Trigonal GePb11 from first principles

This crystal was built from GeSi11 (P31m; itself made from Si by substitution) by replacing Si by Pb.

Method
r2SCAN: meta-GGA DFT (VASP), gave the structure
HSE06: hybrid DFT (VASP), at the r2SCAN geometry
PBEsol: plane-wave DFT (VASP), relaxed for itself
PET-OMAD-S: machine-learned potential, relaxed for itself

Computing times, on virtual CPUs of a shared Intel Xeon server
Method | k-points | One run
r2SCAN (VASP) | 5×5×4 | not given
r2SCAN (GPAW) | 5×5×4 | 19 min on 8 CPUs
PBEsol (VASP) | 5×5×4 | not given
revTPSS (VASP) | 5×5×4 | not given
HSE06 (VASP) | 6×6×4 | not given
MN12-SX (VASP) | 3×3×2 | not given
PET-OMAD-S | n/a | under 1 s on 1 CPU
One run is the wall time to compute the 12-atom cell from scratch, at fixed geometry with those k-points, plus any analysis of its bands, orbitals and charges, which differs between methods. HSE06 (VASP) takes its exact exchange from every second k-point along each axis.

HSE06 tends to make a metal's bands too wide and its moments too large, so a GGA is often nearer to measurement. The density of states is a broadened average over interpolated bands, and can be 20% or more from the value at the Fermi level itself.

Structure
The crystal is trigonal (P31m). Its primitive cell in fractional coordinates:
a, b, c = 8.349, 8.349, 7.963 Å; α, β, γ = 90°, 90°, 120°
Pb 0 0.325 0.9362
Pb 0.3333 0.6667 0.437
Pb 0 0.311 0.5565
Pb 0.3333 0.6667 0.0576
Pb 0.675 0.675 0.9362
Pb 0.689 0.689 0.5565
Pb 0 0 0.0926
Pb 0.325 0 0.9362
Pb 0.6667 0.3333 0.437
Pb 0.311 0 0.5565
Pb 0.6667 0.3333 0.0576
Ge 0 0 0.4403

Properties
Property | r2SCAN | HSE06 | PBEsol | PET-OMAD-S
Formation energy (eV/atom) | 0.216 | n/a | 0.347 | 0.258
Volume per atom (Å³) | 40.06 | n/a | 39.32 | 39.63
Bulk modulus (GPa) | n/a | n/a | n/a | 30
Density of states within 0.4 eV of E_F (states/eV per atom) | 0.35 | 0.27 | 0.41 | n/a

It has no band gap in r2SCAN, and the states at the Fermi level are mainly Pb p. It has none in HSE06 either.

Stability
At 0 K, PET-OMAD-S finds no imaginary vibration at the zone centre. In r2SCAN it is unstable against its elements.